Relaxed structures: CoNiV2Sb4

Biaxial strain was applied to CoNiV2Sb4 in the (0001) plane. Positive strain is tensile. The atoms and the rest of the lattice relaxed, so that the only stress is the imposed one.

CoNiV2Sb4 (P-3m1), -1.5% biaxial strain in the (0001) plane, relaxed in r2SCAN (VASP):
{"group": "P-3m1", "cell": {"a": 3.697, "c": 12.122}, "sites": [["Co", "1a", 0, 0, 0], ["Ni", "1b", 0, 0, 0.5], ["Sb", "2d", "1/3", "2/3", 0.11], ["Sb", "2d", "1/3", "2/3", 0.3851], ["V", "2c", 0, 0, 0.2497]]}

CoNiV2Sb4 (P-3m1), -1.5% biaxial strain in the (0001) plane, relaxed in PBEsol (VASP):
{"group": "P-3m1", "cell": {"a": 3.667, "c": 12.047}, "sites": [["Co", "1a", 0, 0, 0], ["Ni", "1b", 0, 0, 0.5], ["Sb", "2d", "1/3", "2/3", 0.1101], ["Sb", "2d", "1/3", "2/3", 0.3856], ["V", "2c", 0, 0, 0.2494]]}

CoNiV2Sb4 (P-3m1), -0.75% biaxial strain in the (0001) plane, relaxed in r2SCAN (VASP):
{"group": "P-3m1", "cell": {"a": 3.725, "c": 12.025}, "sites": [["Co", "1a", 0, 0, 0], ["Ni", "1b", 0, 0, 0.5], ["Sb", "2d", "1/3", "2/3", 0.1096], ["Sb", "2d", "1/3", "2/3", 0.3851], ["V", "2c", 0, 0, 0.2497]]}

CoNiV2Sb4 (P-3m1), -0.75% biaxial strain in the (0001) plane, relaxed in PBEsol (VASP):
{"group": "P-3m1", "cell": {"a": 3.695, "c": 11.947}, "sites": [["Co", "1a", 0, 0, 0], ["Ni", "1b", 0, 0, 0.5], ["Sb", "2d", "1/3", "2/3", 0.1096], ["Sb", "2d", "1/3", "2/3", 0.3858], ["V", "2c", 0, 0, 0.2494]]}

CoNiV2Sb4 (P-3m1), +0.75% biaxial strain in the (0001) plane, relaxed in r2SCAN (VASP):
{"group": "P-3m1", "cell": {"a": 3.782, "c": 11.842}, "sites": [["Co", "1a", 0, 0, 0], ["Ni", "1b", 0, 0, 0.5], ["Sb", "2d", "1/3", "2/3", 0.1087], ["Sb", "2d", "1/3", "2/3", 0.3851], ["V", "2c", 0, 0, 0.2496]]}

CoNiV2Sb4 (P-3m1), +0.75% biaxial strain in the (0001) plane, relaxed in PBEsol (VASP):
{"group": "P-3m1", "cell": {"a": 3.751, "c": 11.76}, "sites": [["Co", "1a", 0, 0, 0], ["Ni", "1b", 0, 0, 0.5], ["Sb", "2d", "1/3", "2/3", 0.1088], ["Sb", "2d", "1/3", "2/3", 0.386], ["V", "2c", 0, 0, 0.2494]]}

CoNiV2Sb4 (P-3m1), +1.5% biaxial strain in the (0001) plane, relaxed in r2SCAN (VASP):
{"group": "P-3m1", "cell": {"a": 3.81, "c": 11.756}, "sites": [["Co", "1a", 0, 0, 0], ["Ni", "1b", 0, 0, 0.5], ["Sb", "2d", "1/3", "2/3", 0.1083], ["Sb", "2d", "1/3", "2/3", 0.385], ["V", "2c", 0, 0, 0.2495]]}

CoNiV2Sb4 (P-3m1), +1.5% biaxial strain in the (0001) plane, relaxed in PBEsol (VASP):
{"group": "P-3m1", "cell": {"a": 3.779, "c": 11.672}, "sites": [["Co", "1a", 0, 0, 0], ["Ni", "1b", 0, 0, 0.5], ["Sb", "2d", "1/3", "2/3", 0.1084], ["Sb", "2d", "1/3", "2/3", 0.3861], ["V", "2c", 0, 0, 0.2493]]}

CoNiV2Sb4 (P-3m1), +1.5% biaxial strain in the (0001) plane, other dimensions held, relaxed in r2SCAN (VASP):
{"group": "P-3m1", "cell": {"a": 3.81, "c": 11.931}, "sites": [["Co", "1a", 0, 0, 0], ["Ni", "1b", 0, 0, 0.5], ["Sb", "2d", "1/3", "2/3", 0.1086], ["Sb", "2d", "1/3", "2/3", 0.3847], ["V", "2c", 0, 0, 0.2496]]}

CoNiV2Sb4 (P-3m1), +1.5% biaxial strain in the (0001) plane, other dimensions held, relaxed in PBEsol (VASP):
{"group": "P-3m1", "cell": {"a": 3.779, "c": 11.851}, "sites": [["Co", "1a", 0, 0, 0], ["Ni", "1b", 0, 0, 0.5], ["Sb", "2d", "1/3", "2/3", 0.1086], ["Sb", "2d", "1/3", "2/3", 0.3858], ["V", "2c", 0, 0, 0.2493]]}
